Relaxed structures: Fe13Ge3

In Fe13Ge3, one Fe atom in 26 (site 2 of 4) was replaced by Al, Cr or Os. All runs used one cell of 32 atoms, in which the atoms and the lattice relaxed.

Al substituting for Fe (site 2 of 4) in Fe13Ge3 (Pm-3m), 1 in 26, spin-polarized, relaxed in r2SCAN:
{"group": "Fm-3m", "cell": {"a": 11.526}, "sites": [["Al", "4b", 0, 0, 0.5], ["Fe", "4a", 0, 0, 0], ["Fe", "8c", 0.25, 0.25, 0.25], ["Fe", "24e", 0, 0, 0.2532], ["Fe", "32f", 0.1224, 0.1224, 0.1224], ["Fe", "32f", 0.126, 0.126, 0.374], ["Ge", "24d", 0, 0.25, 0.25]]}

Al substituting for Fe (site 2 of 4) in Fe13Ge3 (Pm-3m), 1 in 26, spin-polarized, relaxed in PBEsol:
{"group": "Fm-3m", "cell": {"a": 11.269}, "sites": [["Al", "4b", 0, 0, 0.5], ["Fe", "4a", 0, 0, 0], ["Fe", "8c", 0.25, 0.25, 0.25], ["Fe", "24e", 0, 0, 0.2514], ["Fe", "32f", 0.1234, 0.1234, 0.1234], ["Fe", "32f", 0.1262, 0.1262, 0.3738], ["Ge", "24d", 0, 0.25, 0.25]]}

Al substituting for Fe (site 2 of 4) in Fe13Ge3 (Pm-3m), 1 in 26, spin-polarized, relaxed in r2SCAN+rVV10:
{"group": "Fm-3m", "cell": {"a": 11.484}, "sites": [["Al", "4b", 0, 0, 0.5], ["Fe", "4a", 0, 0, 0], ["Fe", "8c", 0.25, 0.25, 0.25], ["Fe", "24e", 0, 0, 0.2529], ["Fe", "32f", 0.1226, 0.1226, 0.1226], ["Fe", "32f", 0.1259, 0.1259, 0.3741], ["Ge", "24d", 0, 0.25, 0.25]]}

Cr substituting for Fe (site 2 of 4) in Fe13Ge3 (Pm-3m), 1 in 26, spin-polarized, relaxed in r2SCAN (doubtful):
{"group": "Fm-3m", "cell": {"a": 11.527}, "sites": [["Cr", "4b", 0, 0, 0.5], ["Fe", "4a", 0, 0, 0], ["Fe", "8c", 0.25, 0.25, 0.25], ["Fe", "24e", 0, 0, 0.2512], ["Fe", "32f", 0.1226, 0.1226, 0.1226], ["Fe", "32f", 0.124, 0.124, 0.376], ["Ge", "24d", 0, 0.25, 0.25]]}

Cr substituting for Fe (site 2 of 4) in Fe13Ge3 (Pm-3m), 1 in 26, spin-polarized, relaxed in PBEsol (doubtful):
{"group": "Fm-3m", "cell": {"a": 11.236}, "sites": [["Cr", "4b", 0, 0, 0.5], ["Fe", "4a", 0, 0, 0], ["Fe", "8c", 0.25, 0.25, 0.25], ["Fe", "24e", 0, 0, 0.2493], ["Fe", "32f", 0.1231, 0.1231, 0.3769], ["Fe", "32f", 0.1238, 0.1238, 0.1238], ["Ge", "24d", 0, 0.25, 0.25]]}

Cr substituting for Fe (site 2 of 4) in Fe13Ge3 (Pm-3m), 1 in 26, spin-polarized, relaxed in r2SCAN+rVV10 (doubtful):
{"group": "Fm-3m", "cell": {"a": 11.482}, "sites": [["Cr", "4b", 0, 0, 0.5], ["Fe", "4a", 0, 0, 0], ["Fe", "8c", 0.25, 0.25, 0.25], ["Fe", "24e", 0, 0, 0.2511], ["Fe", "32f", 0.1227, 0.1227, 0.1227], ["Fe", "32f", 0.1239, 0.1239, 0.3761], ["Ge", "24d", 0, 0.25, 0.25]]}

Os substituting for Fe (site 2 of 4) in Fe13Ge3 (Pm-3m), 1 in 26, spin-polarized, relaxed in r2SCAN:
{"group": "Fm-3m", "cell": {"a": 11.567}, "sites": [["Fe", "4a", 0, 0, 0], ["Fe", "8c", 0.25, 0.25, 0.25], ["Fe", "24e", 0, 0, 0.2513], ["Fe", "32f", 0.1223, 0.1223, 0.1223], ["Fe", "32f", 0.1252, 0.1252, 0.3748], ["Ge", "24d", 0, 0.25, 0.25], ["Os", "4b", 0, 0, 0.5]]}

Os substituting for Fe (site 2 of 4) in Fe13Ge3 (Pm-3m), 1 in 26, spin-polarized, relaxed in PBEsol:
{"group": "Fm-3m", "cell": {"a": 11.274}, "sites": [["Fe", "4a", 0, 0, 0], ["Fe", "8c", 0.25, 0.25, 0.25], ["Fe", "24e", 0, 0, 0.2495], ["Fe", "32f", 0.1236, 0.1236, 0.1236], ["Fe", "32f", 0.1257, 0.1257, 0.3743], ["Ge", "24d", 0, 0.25, 0.25], ["Os", "4b", 0, 0, 0.5]]}

Os substituting for Fe (site 2 of 4) in Fe13Ge3 (Pm-3m), 1 in 26, spin-polarized, relaxed in r2SCAN+rVV10:
{"group": "Fm-3m", "cell": {"a": 11.522}, "sites": [["Fe", "4a", 0, 0, 0], ["Fe", "8c", 0.25, 0.25, 0.25], ["Fe", "24e", 0, 0, 0.2514], ["Fe", "32f", 0.1224, 0.1224, 0.1224], ["Fe", "32f", 0.1253, 0.1253, 0.3747], ["Ge", "24d", 0, 0.25, 0.25], ["Os", "4b", 0, 0, 0.5]]}
